Relaxed structures: AgHg2AlTe4

In AgHg2AlTe4, one Ag atom in 4 was replaced by Pt or Pb. All runs used one cell of 32 atoms, in which the atoms and the lattice relaxed.

Pt substituting for Ag in AgHg2AlTe4 (I-42m), 1 in 4, relaxed in r2SCAN:
{"group": "I-4m2", "cell": {"a": 9.193, "c": 24.766}, "sites": [["Ag", "2b", 0, 0, 0.5], ["Ag", "2c", 0, 0.5, 0.25], ["Ag", "2d", 0, 0.5, 0.75], ["Al", "4e", 0, 0, 0.252], ["Al", "4f", 0, 0.5, 0.5029], ["Hg", "16j", 0.2426, 0.2479, 0.1235], ["Pt", "2a", 0, 0, 0], ["Te", "8i", 0, 0.2371, 0.8079], ["Te", "8i", 0, 0.2417, 0.3099], ["Te", "8i", 0, 0.2513, 0.052], ["Te", "8i", 0, 0.2598, 0.5596]]}

Pt substituting for Ag in AgHg2AlTe4 (I-42m), 1 in 4, relaxed in PBEsol:
{"group": "I-4m2", "cell": {"a": 9.073, "c": 24.832}, "sites": [["Ag", "2b", 0, 0, 0.5], ["Ag", "2c", 0, 0.5, 0.25], ["Ag", "2d", 0, 0.5, 0.75], ["Al", "4e", 0, 0, 0.2513], ["Al", "4f", 0, 0.5, 0.5018], ["Hg", "16j", 0.2446, 0.2486, 0.1239], ["Pt", "2a", 0, 0, 0], ["Te", "8i", 0, 0.2409, 0.8082], ["Te", "8i", 0, 0.244, 0.3095], ["Te", "8i", 0, 0.2482, 0.0537], ["Te", "8i", 0, 0.257, 0.5591]]}

Pb substituting for Ag in AgHg2AlTe4 (I-42m), 1 in 4, relaxed in r2SCAN:
{"group": "I-4m2", "cell": {"a": 9.365, "c": 24.967}, "sites": [["Ag", "2b", 0, 0, 0.5], ["Ag", "2c", 0, 0.5, 0.25], ["Ag", "2d", 0, 0.5, 0.75], ["Al", "4e", 0, 0, 0.2482], ["Al", "4f", 0, 0.5, 0.0007], ["Hg", "16j", 0.2361, 0.249, 0.6283], ["Pb", "2a", 0, 0, 0], ["Te", "8i", 0, 0.236, 0.3058], ["Te", "8i", 0, 0.2396, 0.808], ["Te", "8i", 0, 0.2619, 0.5562], ["Te", "8i", 0, 0.2814, 0.0664]]}

Pb substituting for Ag in AgHg2AlTe4 (I-42m), 1 in 4, relaxed in PBEsol:
{"group": "I-4m2", "cell": {"a": 9.255, "c": 24.812}, "sites": [["Ag", "2b", 0, 0, 0.5], ["Ag", "2c", 0, 0.5, 0.25], ["Ag", "2d", 0, 0.5, 0.75], ["Al", "4e", 0, 0, 0.2482], ["Al", "4f", 0, 0.5, 0.0001], ["Hg", "16j", 0.2371, 0.249, 0.6281], ["Pb", "2a", 0, 0, 0], ["Te", "8i", 0, 0.2393, 0.3058], ["Te", "8i", 0, 0.2429, 0.808], ["Te", "8i", 0, 0.2583, 0.5565], ["Te", "8i", 0, 0.2807, 0.0668]]}
